Tetragonal CsMn2B2 from first principles

This crystal was built from CsMn2P2 (I4/mmm) by replacing P by B.

PBE: plane-wave DFT (Quantum ESPRESSO), gave the structure
MACE-MPA-0: machine-learned potential, relaxed for itself
BLYP: plane-wave DFT (VASP), at the PBE geometry

Computing times, on virtual CPUs of a shared server
Method | k-points | One run
PBE (Quantum ESPRESSO) | 9×9×9 | 2.2 min on 4 CPUs
BLYP (VASP) | 9×9×9 | not given
MACE-MPA-0 | n/a | under 1 s on 1 CPU
One run is the wall time to compute the 5-atom cell from scratch, at fixed geometry with those k-points, plus any analysis of its bands, orbitals and charges, which differs between methods.

The density of states is a broadened average over interpolated bands, and can be 20% or more from the value at the Fermi level itself. The formation energy's elemental references include antiferromagnetic fcc Mn. Bulk CsMn2B2 was computed with parallel spins. At its relaxed geometry under PBE, the lower of two antiparallel starts ends within 15 meV per magnetic atom, so the true order is left open.

The crystal is tetragonal (I4/mmm). Its primitive cell in fractional coordinates:
a, b, c = 3.87, 3.87, 7.114 Å; α, β, γ = 74.22°, 105.78°, 90°
B 0.2931 0.7069 0.5861
B 0.7069 0.2931 0.4139
Mn 0.25 0.25 0.5
Mn 0.75 0.75 0.5
Cs 0 0 0

Property | Method and value
Formation energy (eV/atom) | PBE gives 0.179, MACE-MPA-0 gives 0.304
Spin moment per atom (μB) | PBE gives 0.76, BLYP gives 0.70
Volume per atom (Å³) | PBE gives 19.67, MACE-MPA-0 gives 19.17
Bulk modulus (GPa) | MACE-MPA-0 gives 39
Density of states at E_F (states/eV per atom) | PBE gives 0.38, BLYP gives 0.47

It has no band gap in PBE, and the states at the Fermi level are mainly Mn d.

At 0 K, MACE-MPA-0 finds no imaginary vibration in a supercell of 20 atoms. In PBE it is unstable against its elements.